Relaxed structures: HfZr2N3

One point defect at a time was put into HfZr2N3: N vacancy (site 2 of 4); Hf-on-Zr antisite (site 2 of 2). The perfect cell has 36 atoms. Its lattice was held, and the atoms relaxed.

A neutral N vacancy (site 2 of 4) in HfZr2N3 (P-3m1), 36-atom cell, relaxed in PBE (VASP):
{"group": "P31m", "cell": {"a": 5.504, "c": 16.445}, "sites": [["Hf", "3c", 0, 0.3423, 0.9179], ["Hf", "3c", 0, 0.6676, 0.0819], ["N", "1a", 0, 0, 0.1627], ["N", "1a", 0, 0, 0.3321], ["N", "1a", 0, 0, 0.5005], ["N", "1a", 0, 0, 0.6717], ["N", "1a", 0, 0, 0.9954], ["N", "2b", "1/3", "2/3", 0.0002], ["N", "2b", "1/3", "2/3", 0.1633], ["N", "2b", "1/3", "2/3", 0.3322], ["N", "2b", "1/3", "2/3", 0.5005], ["N", "2b", "1/3", "2/3", 0.6675], ["N", "2b", "1/3", "2/3", 0.8361], ["Zr", "3c", 0, 0.3321, 0.5845], ["Zr", "3c", 0, 0.3334, 0.2489], ["Zr", "3c", 0, 0.6587, 0.751], ["Zr", "3c", 0, 0.6666, 0.4165]]}

A neutral Hf-on-Zr antisite (site 2 of 2) in HfZr2N3 (P-3m1), 36-atom cell, relaxed in PBE (VASP):
{"group": "P31m", "cell": {"a": 5.504, "c": 16.445}, "sites": [["Hf", "1a", 0, 0, 0.5837], ["Hf", "1a", 0, 0, 0.9172], ["Hf", "2b", "1/3", "2/3", 0.9173], ["Hf", "3c", 0, 0.3333, 0.0826], ["N", "3c", 0, 0.6666, 0.9999], ["N", "3c", 0, 0.6666, 0.164], ["N", "3c", 0, 0.6669, 0.3326], ["N", "3c", 0, 0.6669, 0.8358], ["N", "3c", 0, 0.6702, 0.6671], ["N", "3c", 0, 0.6703, 0.5007], ["Zr", "1a", 0, 0, 0.2492], ["Zr", "2b", "1/3", "2/3", 0.2491], ["Zr", "2b", "1/3", "2/3", 0.5837], ["Zr", "3c", 0, 0.3338, 0.4166], ["Zr", "3c", 0, 0.3338, 0.7508]]}
